Relaxed structures: YNi2SiP

In YNi2SiP, a fraction x of the P atoms was replaced by As. Every composition used one cell of 10 atoms with 2 of these sites, and the atoms and the lattice relaxed.

YNi2SiP (Fmm2), relaxed in r2SCAN (our DFT code):
{"group": "Fmm2", "cell": {"a": 5.493, "b": 5.506, "c": 9.453}, "sites": [["Ni", "8b", 0.25, 0.25, 0.2479], ["P", "4a", 0, 0, 0.6229], ["Si", "4a", 0, 0, 0.3738], ["Y", "4a", 0, 0, 0.0007]]}

YNi2SiP (Fmm2), relaxed in PBEsol (our DFT code):
{"group": "Fmm2", "cell": {"a": 5.451, "b": 5.462, "c": 9.424}, "sites": [["Ni", "8b", 0.25, 0.25, 0.2473], ["P", "4a", 0, 0, 0.6228], ["Si", "4a", 0, 0, 0.3748], ["Y", "4a", 0, 0, 0.0011]]}

YNi2SiP (Fmm2), relaxed in BLYP (VASP):
{"group": "Fmm2", "cell": {"a": 5.632, "b": 5.646, "c": 9.622}, "sites": [["Ni", "8b", 0.25, 0.25, 0.249], ["P", "4a", 0, 0, 0.6215], ["Si", "4a", 0, 0, 0.3733], ["Y", "4a", 0, 0, 0.0003]]}

Y2Ni4Si2AsP (Amm2), relaxed in PBEsol (our DFT code):
{"group": "Amm2", "cell": {"a": 5.526, "b": 5.519, "c": 9.506}, "sites": [["As", "2a", 0, 0, 0.3775], ["Ni", "8f", 0.2602, 0.2433, 0.7499], ["P", "2b", 0.5, 0, 0.8781], ["Si", "2a", 0, 0, 0.6332], ["Si", "2b", 0.5, 0, 0.1246], ["Y", "2a", 0, 0, 0.0005], ["Y", "2b", 0.5, 0, 0.5002]]}

Y2Ni4Si2AsP (Amm2), relaxed in BLYP (VASP):
{"group": "Amm2", "cell": {"a": 5.724, "b": 5.699, "c": 9.72}, "sites": [["As", "2a", 0, 0, 0.3782], ["Ni", "8f", 0.2619, 0.242, 0.7478], ["P", "2b", 0.5, 0, 0.8791], ["Si", "2a", 0, 0, 0.6358], ["Si", "2b", 0.5, 0, 0.1261], ["Y", "2a", 0, 0, 0.0019], ["Y", "2b", 0.5, 0, 0.5011]]}

Y2Ni4Si2AsP (Amm2), relaxed in rMS-RPBEl (VASP):
{"group": "Amm2", "cell": {"a": 5.589, "b": 5.573, "c": 9.517}, "sites": [["As", "2a", 0, 0, 0.3758], ["Ni", "8f", 0.2596, 0.243, 0.7497], ["P", "2b", 0.5, 0, 0.8784], ["Si", "2a", 0, 0, 0.6335], ["Si", "2b", 0.5, 0, 0.1257], ["Y", "2a", 0, 0, 0.001], ["Y", "2b", 0.5, 0, 0.5003]]}

Y2Ni4Si2AsP (Amm2), relaxed in HSE06 (our DFT code):
{"group": "Amm2", "cell": {"a": 5.59, "b": 5.567, "c": 9.44}, "sites": [["As", "2a", 0, 0, 0.3762], ["Ni", "8f", 0.2605, 0.2423, 0.7497], ["P", "2b", 0.5, 0, 0.8771], ["Si", "2a", 0, 0, 0.6345], ["Si", "2b", 0.5, 0, 0.1259], ["Y", "2a", 0, 0, 0.0007], ["Y", "2b", 0.5, 0, 0.5005]]}

YNi2SiAs (Fmm2), relaxed in r2SCAN (our DFT code):
{"group": "Fmm2", "cell": {"a": 5.595, "b": 5.606, "c": 9.71}, "sites": [["As", "4a", 0, 0, 0.6204], ["Ni", "8b", 0.25, 0.25, 0.2541], ["Si", "4a", 0, 0, 0.3674], ["Y", "4a", 0, 0, 0.997]]}

YNi2SiAs (Fmm2), relaxed in PBEsol (our DFT code):
{"group": "Fmm2", "cell": {"a": 5.554, "b": 5.568, "c": 9.661}, "sites": [["As", "4a", 0, 0, 0.6204], ["Ni", "8b", 0.25, 0.25, 0.2534], ["Si", "4a", 0, 0, 0.3683], ["Y", "4a", 0, 0, 0.9977]]}

YNi2SiAs (Fmm2), relaxed in rMS-RPBEl (VASP):
{"group": "Fmm2", "cell": {"a": 5.625, "b": 5.626, "c": 9.664}, "sites": [["As", "4a", 0, 0, 0.378], ["Ni", "8b", 0.25, 0.25, 0.2468], ["Si", "4a", 0, 0, 0.6326], ["Y", "4a", 0, 0, 0.0026]]}
